Relaxed structures: LiBaH3

In LiBaH3, every Ba atom was replaced by Ca or Sr. Each began in the structure of LiBaH3, and the atoms and the lattice relaxed within its symmetry.

LiBaH3 (Pm-3m), relaxed in PBEsol (ABINIT):
{"group": "Pm-3m", "cell": {"a": 3.949}, "sites": [["Ba", "1a", 0, 0, 0], ["H", "3c", 0, 0.5, 0.5], ["Li", "1b", 0.5, 0.5, 0.5]]}

LiBaH3 (Pm-3m), relaxed in PBEsol+D3(BJ) (Quantum ESPRESSO):
{"group": "Pm-3m", "cell": {"a": 3.879}, "sites": [["Ba", "1a", 0, 0, 0], ["H", "3c", 0, 0.5, 0.5], ["Li", "1b", 0.5, 0.5, 0.5]]}

LiBaH3 (Pm-3m), relaxed in SCAN (GPAW):
{"group": "Pm-3m", "cell": {"a": 4.003}, "sites": [["Ba", "1a", 0, 0, 0], ["H", "3c", 0, 0.5, 0.5], ["Li", "1b", 0.5, 0.5, 0.5]]}

LiCaH3 (Pm-3m), unstable to distortion according to a learned potential, relaxed in PBEsol+D3(BJ) (Quantum ESPRESSO):
{"group": "Pm-3m", "cell": {"a": 3.509}, "sites": [["Ca", "1a", 0, 0, 0], ["H", "3c", 0, 0.5, 0.5], ["Li", "1b", 0.5, 0.5, 0.5]]}

LiCaH3 (Pm-3m), unstable to distortion according to a learned potential, relaxed in SCAN (GPAW):
{"group": "Pm-3m", "cell": {"a": 3.606}, "sites": [["Ca", "1a", 0, 0, 0], ["H", "3c", 0, 0.5, 0.5], ["Li", "1b", 0.5, 0.5, 0.5]]}

LiSrH3 (Pm-3m), relaxed in PBEsol (ABINIT):
{"group": "Pm-3m", "cell": {"a": 3.752}, "sites": [["H", "3c", 0, 0.5, 0.5], ["Li", "1b", 0.5, 0.5, 0.5], ["Sr", "1a", 0, 0, 0]]}

LiSrH3 (Pm-3m), relaxed in SCAN (GPAW):
{"group": "Pm-3m", "cell": {"a": 3.79}, "sites": [["H", "3c", 0, 0.5, 0.5], ["Li", "1b", 0.5, 0.5, 0.5], ["Sr", "1a", 0, 0, 0]]}

LiSrH3 (Pm-3m), held on the lattice of LiBaH3, relaxed in PBEsol (ABINIT):
{"group": "Pm-3m", "cell": {"a": 3.949}, "sites": [["H", "3c", 0, 0.5, 0.5], ["Li", "1b", 0.5, 0.5, 0.5], ["Sr", "1a", 0, 0, 0]]}

LiSrH3 (Pm-3m), held on the lattice of LiBaH3, relaxed in SCAN (GPAW):
{"group": "Pm-3m", "cell": {"a": 4.003}, "sites": [["H", "3c", 0, 0.5, 0.5], ["Li", "1b", 0.5, 0.5, 0.5], ["Sr", "1a", 0, 0, 0]]}
